Relaxed structures: CuAlO2

The amount of Ta in CuAlO2 was varied, by putting it in place of one Cu atom in cells of 32 and 16 atoms. In each cell the atoms and the lattice relaxed.

CuAlO2 (P63/mmc), relaxed in r2SCAN0 (our DFT code):
{"group": "P6_3/mmc", "cell": {"a": 2.834, "c": 11.234}, "sites": [["Al", "2a", 0, 0, 0], ["Cu", "2c", "1/3", "2/3", 0.25], ["O", "4f", "1/3", "2/3", 0.0853]]}

Ta substituting for Cu in CuAlO2 (P63/mmc), 12.5% Ta, spin-polarized, relaxed in r2SCAN (our DFT code):
{"group": "P-6m2", "cell": {"a": 5.685, "c": 11.552}, "sites": [["Al", "2h", "1/3", "2/3", 0.2517], ["Al", "6n", 0.3384, 0.1692, 0.2567], ["Cu", "1f", "2/3", "1/3", 0.5], ["Cu", "3j", 0.5016, 0.0032, 0], ["Cu", "3k", 0.166, 0.332, 0.5], ["O", "2g", 0, 0, 0.1703], ["O", "2i", "2/3", "1/3", 0.3404], ["O", "6n", 0.1659, 0.3318, 0.3382], ["O", "6n", 0.5009, 0.0018, 0.1718], ["Ta", "1a", 0, 0, 0]]}

Ta substituting for Cu in CuAlO2 (P63/mmc), 12.5% Ta, spin-polarized, relaxed in PBEsol (our DFT code):
{"group": "P-6m2", "cell": {"a": 5.689, "c": 11.532}, "sites": [["Al", "2h", "1/3", "2/3", 0.2515], ["Al", "6n", 0.3387, 0.1694, 0.2568], ["Cu", "1f", "2/3", "1/3", 0.5], ["Cu", "3j", 0.502, 0.0041, 0], ["Cu", "3k", 0.1656, 0.3311, 0.5], ["O", "2g", 0, 0, 0.1696], ["O", "2i", "2/3", "1/3", 0.341], ["O", "6n", 0.1658, 0.3317, 0.3386], ["O", "6n", 0.501, 0.002, 0.1714], ["Ta", "1a", 0, 0, 0]]}

Ta substituting for Cu in CuAlO2 (P63/mmc), 12.5% Ta, spin-polarized, relaxed in r2SCAN+rVV10 (our DFT code):
{"group": "P-6m2", "cell": {"a": 5.668, "c": 11.534}, "sites": [["Al", "2h", "1/3", "2/3", 0.2517], ["Al", "6n", 0.3383, 0.1692, 0.2566], ["Cu", "1f", "2/3", "1/3", 0.5], ["Cu", "3j", 0.5015, 0.0031, 0], ["Cu", "3k", 0.1661, 0.3321, 0.5], ["O", "2g", 0, 0, 0.1703], ["O", "2i", "2/3", "1/3", 0.3404], ["O", "6n", 0.166, 0.3319, 0.3383], ["O", "6n", 0.5009, 0.0018, 0.1715], ["Ta", "1a", 0, 0, 0]]}

Ta substituting for Cu in CuAlO2 (P63/mmc), 25% Ta, spin-polarized, relaxed in r2SCAN (our DFT code):
16
Lattice="2.8526 0 0 -1.4263 2.4704 0 0 0 23.1485" pbc="T T T"
O 0 1.647 0.756
Ta 0 1.647 2.894
O 0 1.647 5.031
Al 0 0 6.004
O 1.426 0.823 6.963
Cu 1.426 0.823 8.824
O 1.426 0.823 10.685
Al 0 0 11.646
O 0 1.647 12.607
Cu 0 1.647 14.468
O 0 1.647 16.328
Al 0 0 17.289
O 1.426 0.823 18.25
Cu 1.426 0.823 20.111
O 1.426 0.823 21.973
Al 0 0 22.931

Ta substituting for Cu in CuAlO2 (P63/mmc), 25% Ta, spin-polarized, relaxed in PBEsol (our DFT code):
16
Lattice="2.8506 0 0 -1.4253 2.4687 0 0 0 23.1129" pbc="T T T"
O 0 1.646 0.761
Ta 0 1.646 2.889
O 0 1.646 5.017
Al 0 0 5.997
O 1.425 0.823 6.96
Cu 1.425 0.823 8.812
O 1.425 0.823 10.664
Al 0 0 11.629
O 0 1.646 12.594
Cu 0 1.646 14.446
O 0 1.646 16.297
Al 0 0 17.262
O 1.425 0.823 18.227
Cu 1.425 0.823 20.079
O 1.425 0.823 21.931
Al 0 0 22.894

Ta substituting for Cu in CuAlO2 (P63/mmc), 25% Ta, spin-polarized, relaxed in r2SCAN+rVV10 (our DFT code):
16
Lattice="2.8436 0 0 -1.4218 2.4627 0 0 0 23.1199" pbc="T T T"
O 0 1.642 0.756
Ta 0 1.642 2.89
O 0 1.642 5.024
Al 0 0 5.998
O 1.422 0.821 6.957
Cu 1.422 0.821 8.814
O 1.422 0.821 10.671
Al 0 0 11.632
O 0 1.642 12.594
Cu 0 1.642 14.45
O 0 1.642 16.306
Al 0 0 17.268
O 1.422 0.821 18.229
Cu 1.422 0.821 20.086
O 1.422 0.821 21.943
Al 0 0 22.902

Ta substituting for Cu in CuAlO2 (P63/mmc), 25% Ta, spin-polarized, relaxed in HSE06 (VASP):
16
Lattice="2.8552 0 0 -1.4276 2.4727 0 0 0 23.1629" pbc="T T T"
O 0 1.648 0.763
Ta 0 1.648 2.895
O 0 1.648 5.028
Al 0 0 5.998
O 1.428 0.824 6.957
Cu 1.428 0.824 8.824
O 1.428 0.824 10.69
Al 0 0 11.65
O 0 1.648 12.611
Cu 0 1.648 14.477
O 0 1.648 16.342
Al 0 0 17.303
O 1.428 0.824 18.264
Cu 1.428 0.824 20.13
O 1.428 0.824 21.997
Al 0 0 22.956
